Relaxed structures: InGa2As3

In InGa2As3 at 1 GPa, every As atom was replaced by N, P or Sb. Each began in the structure of InGa2As3, and the atoms and the lattice relaxed at 1 GPa within its symmetry.

InGa2N3 (Imm2), at 1 GPa, relaxed in PBEsol:
{"group": "Imm2", "cell": {"a": 3.272, "b": 9.865, "c": 4.662}, "sites": [["Ga", "4d", 0, 0.1695, 0.0007], ["In", "2b", 0, 0.5, 0.0022], ["N", "2a", 0, 0, 0.2108], ["N", "4d", 0, 0.3214, 0.2678]]}

InGa2P3 (Imm2), at 1 GPa, relaxed in PBEsol:
{"group": "Imm2", "cell": {"a": 3.923, "b": 11.787, "c": 5.572}, "sites": [["Ga", "4d", 0, 0.1691, 0.9998], ["In", "2b", 0, 0.5, 0.9987], ["P", "2a", 0, 0, 0.7784], ["P", "4d", 0, 0.3247, 0.7366]]}

InGa2Sb3 (Imm2), at 1 GPa, relaxed in PBEsol:
{"group": "Imm2", "cell": {"a": 4.386, "b": 13.162, "c": 6.209}, "sites": [["Ga", "4d", 0, 0.1686, 0.0002], ["In", "2b", 0, 0.5, 0.9986], ["Sb", "2a", 0, 0, 0.7732], ["Sb", "4d", 0, 0.326, 0.7388]]}
